Relaxed structures: ScVO3

In ScVO3, a fraction x of the V atoms was replaced by Fe. Every composition used one cell of 20 atoms with 4 of these sites, and the atoms and the lattice relaxed.

ScVO3 (Pnma), spin-polarized, relaxed in r2SCAN:
{"group": "Pnma", "cell": {"a": 5.458, "b": 7.401, "c": 5.04}, "sites": [["O", "4c", 0.065, 0.75, 0.1416], ["O", "8d", 0.1828, 0.57, 0.6849], ["Sc", "4c", 0.0718, 0.25, 0.4763], ["V", "4a", 0, 0, 0]]}

Sc4V3FeO12 (P-1), spin-polarized, relaxed in PBEsol (doubtful):
{"group": "P-1", "cell": {"a": 4.937, "b": 5.373, "c": 7.307, "alpha": 89.09, "beta": 89.1, "gamma": 89.89}, "sites": [["Fe", "1a", 0, 0, 0], ["O", "2i", 0.1423, 0.9439, 0.2488], ["O", "2i", 0.1779, 0.6891, 0.942], ["O", "2i", 0.1855, 0.6943, 0.5766], ["O", "2i", 0.311, 0.1944, 0.5757], ["O", "2i", 0.3209, 0.1913, 0.94], ["O", "2i", 0.3634, 0.4418, 0.2516], ["Sc", "2i", 0.0245, 0.4153, 0.7645], ["Sc", "2i", 0.4669, 0.9257, 0.7616], ["V", "1b", 0, 0, 0.5], ["V", "1e", 0.5, 0.5, 0], ["V", "1h", 0.5, 0.5, 0.5]]}

Sc2VFeO6 (P21/c), spin-polarized, relaxed in PBEsol (doubtful):
{"group": "P2_1/c", "cell": {"a": 4.972, "b": 5.383, "c": 8.863, "beta": 123.31}, "sites": [["Fe", "2a", 0, 0, 0], ["O", "4e", 0.124, 0.6865, 0.9347], ["O", "4e", 0.2473, 0.1999, 0.9233], ["O", "4e", 0.4063, 0.5645, 0.759], ["Sc", "4e", 0.2153, 0.5766, 0.2453], ["V", "2d", 0.5, 0, 0.5]]}

Sc4VFe3O12 (P-1), spin-polarized, relaxed in PBEsol (doubtful):
{"group": "P-1", "cell": {"a": 4.866, "b": 5.324, "c": 7.173, "alpha": 89.33, "beta": 89.39, "gamma": 89.9}, "sites": [["Fe", "1a", 0, 0, 0], ["Fe", "1e", 0.5, 0.5, 0], ["Fe", "1h", 0.5, 0.5, 0.5], ["O", "2i", 0.1325, 0.9477, 0.2494], ["O", "2i", 0.1791, 0.6906, 0.9397], ["O", "2i", 0.1854, 0.6947, 0.569], ["O", "2i", 0.315, 0.1923, 0.5647], ["O", "2i", 0.3231, 0.1906, 0.9381], ["O", "2i", 0.3623, 0.448, 0.2507], ["Sc", "2i", 0.0333, 0.4206, 0.7606], ["Sc", "2i", 0.4723, 0.9131, 0.7588], ["V", "1b", 0, 0, 0.5]]}

ScFeO3 (Pnma), spin-polarized, relaxed in r2SCAN:
{"group": "Pnma", "cell": {"a": 5.392, "b": 7.582, "c": 5.061}, "sites": [["Fe", "4a", 0, 0, 0], ["O", "4c", 0.0663, 0.75, 0.1464], ["O", "8d", 0.1888, 0.5748, 0.6846], ["Sc", "4c", 0.0702, 0.25, 0.4748]]}

ScFeO3 (Pnma), spin-polarized, relaxed in PBEsol (doubtful):
{"group": "Pnma", "cell": {"a": 5.311, "b": 7.106, "c": 4.838}, "sites": [["Fe", "4a", 0, 0, 0], ["O", "4c", 0.0509, 0.75, 0.132], ["O", "8d", 0.1915, 0.5634, 0.6802], ["Sc", "4c", 0.083, 0.25, 0.4684]]}
